Relaxed structures: Mn2Au4Cu3

In Mn2Au4Cu3, every Cu atom was replaced by Ni, Zn, Pd or Ag. Each began in the structure of Mn2Au4Cu3, and the atoms and the lattice relaxed within its symmetry.

Mn2Au4Cu3 (C2/m), spin-polarized, relaxed in PBEsol:
{"group": "C2/m", "cell": {"a": 8.543, "b": 3.888, "c": 8.208, "beta": 107.37}, "sites": [["Au", "4i", 0.0158, 0, 0.3369], ["Au", "4i", 0.1615, 0.5, 0.8881], ["Cu", "2a", 0, 0, 0], ["Cu", "4i", 0.1632, 0.5, 0.5519], ["Mn", "4i", 0.1771, 0.5, 0.2301]]}

Mn2Au4Cu3 (C2/m), spin-polarized, relaxed in HSE06:
{"group": "C2/m", "cell": {"a": 8.757, "b": 3.996, "c": 8.357, "beta": 107.84}, "sites": [["Au", "4i", 0.019, 0, 0.3379], ["Au", "4i", 0.1601, 0.5, 0.888], ["Cu", "2a", 0, 0, 0], ["Cu", "4i", 0.1584, 0.5, 0.5513], ["Mn", "4i", 0.1802, 0.5, 0.2308]]}

Mn2Au4Ni3 (C2/m), spin-polarized, relaxed in PBEsol:
{"group": "C2/m", "cell": {"a": 8.512, "b": 3.866, "c": 8.04, "beta": 108.03}, "sites": [["Au", "4i", 0.0151, 0, 0.3373], ["Au", "4i", 0.1615, 0.5, 0.889], ["Mn", "4i", 0.1793, 0.5, 0.2372], ["Ni", "2a", 0, 0, 0], ["Ni", "4i", 0.163, 0.5, 0.5512]]}

Mn2Au4Ni3 (C2/m), spin-polarized, relaxed in HSE06:
{"group": "C2/m", "cell": {"a": 8.827, "b": 4.019, "c": 8.314, "beta": 109.8}, "sites": [["Au", "4i", 0.0248, 0, 0.3392], ["Au", "4i", 0.1574, 0.5, 0.8885], ["Mn", "4i", 0.1862, 0.5, 0.2352], ["Ni", "2a", 0, 0, 0], ["Ni", "4i", 0.1531, 0.5, 0.5535]]}

Mn2Au4Zn3 (C2/m), spin-polarized, relaxed in PBEsol:
{"group": "C2/m", "cell": {"a": 8.511, "b": 4.062, "c": 8.243, "beta": 105.54}, "sites": [["Au", "4i", 0.0263, 0, 0.3369], ["Au", "4i", 0.1551, 0.5, 0.8884], ["Mn", "4i", 0.185, 0.5, 0.2264], ["Zn", "2a", 0, 0, 0], ["Zn", "4i", 0.1567, 0.5, 0.5597]]}

Mn2Au4Zn3 (C2/m), spin-polarized, relaxed in HSE06:
{"group": "C2/m", "cell": {"a": 8.508, "b": 4.186, "c": 8.472, "beta": 102.15}, "sites": [["Au", "4i", 0.0267, 0, 0.3383], ["Au", "4i", 0.1536, 0.5, 0.8878], ["Mn", "4i", 0.1827, 0.5, 0.2218], ["Zn", "2a", 0, 0, 0], ["Zn", "4i", 0.1562, 0.5, 0.5619]]}

Mn2Au4Pd3 (C2/m), spin-polarized, not the ground state, relaxed in PBEsol:
{"group": "C2/m", "cell": {"a": 8.894, "b": 3.946, "c": 8.378, "beta": 108.82}, "sites": [["Au", "4i", 0.0029, 0, 0.3324], ["Au", "4i", 0.1663, 0.5, 0.8901], ["Mn", "4i", 0.1701, 0.5, 0.2294], ["Pd", "2a", 0, 0, 0], ["Pd", "4i", 0.1682, 0.5, 0.5566]]}

Mn2Au4Pd3 (C2/m), spin-polarized, not the ground state, relaxed in HSE06:
{"group": "C2/m", "cell": {"a": 9.082, "b": 4.044, "c": 8.479, "beta": 109.35}, "sites": [["Au", "4i", 0.0023, 0, 0.3341], ["Au", "4i", 0.1655, 0.5, 0.8914], ["Mn", "4i", 0.1696, 0.5, 0.2306], ["Pd", "2a", 0, 0, 0], ["Pd", "4i", 0.1678, 0.5, 0.557]]}

Mn2Au4Ag3 (C2/m), spin-polarized, relaxed in PBEsol:
{"group": "C2/m", "cell": {"a": 8.929, "b": 3.971, "c": 8.63, "beta": 107.52}, "sites": [["Ag", "2a", 0, 0, 0], ["Ag", "4i", 0.1671, 0.5, 0.5551], ["Au", "4i", 0.0032, 0, 0.3287], ["Au", "4i", 0.1676, 0.5, 0.888], ["Mn", "4i", 0.1683, 0.5, 0.2212]]}

Mn2Au4Ag3 (C2/m), spin-polarized, relaxed in HSE06:
{"group": "C2/m", "cell": {"a": 9.104, "b": 4.088, "c": 8.753, "beta": 106.95}, "sites": [["Ag", "2a", 0, 0, 0], ["Ag", "4i", 0.1654, 0.5, 0.554], ["Au", "4i", 0.0036, 0, 0.3296], ["Au", "4i", 0.1666, 0.5, 0.8883], ["Mn", "4i", 0.1695, 0.5, 0.2208]]}

Mn2Au4Pd3 (C2/m), held on the lattice of Mn2Au4Cu3, spin-polarized, relaxed in r2SCAN:
{"group": "C2/m", "cell": {"a": 8.643, "b": 3.951, "c": 8.292, "beta": 107.56}, "sites": [["Au", "4i", 0.0024, 0, 0.3324], ["Au", "4i", 0.1662, 0.5, 0.89], ["Mn", "4i", 0.1695, 0.5, 0.2285], ["Pd", "2a", 0, 0, 0], ["Pd", "4i", 0.1673, 0.5, 0.5555]]}

Mn2Au4Pd3 (C2/m), held on the lattice of Mn2Au4Cu3, spin-polarized, relaxed in PBEsol:
{"group": "C2/m", "cell": {"a": 8.543, "b": 3.889, "c": 8.208, "beta": 107.38}, "sites": [["Au", "4i", 0.0022, 0, 0.3315], ["Au", "4i", 0.1664, 0.5, 0.8896], ["Mn", "4i", 0.1697, 0.5, 0.2286], ["Pd", "2a", 0, 0, 0], ["Pd", "4i", 0.1677, 0.5, 0.5555]]}

Mn2Au4Pd3 (C2/m), held on the lattice of Mn2Au4Cu3, spin-polarized, relaxed in HSE06:
{"group": "C2/m", "cell": {"a": 8.756, "b": 3.997, "c": 8.357, "beta": 107.83}, "sites": [["Au", "4i", 0.0018, 0, 0.3334], ["Au", "4i", 0.1659, 0.5, 0.8908], ["Mn", "4i", 0.1693, 0.5, 0.2294], ["Pd", "2a", 0, 0, 0], ["Pd", "4i", 0.1672, 0.5, 0.5559]]}
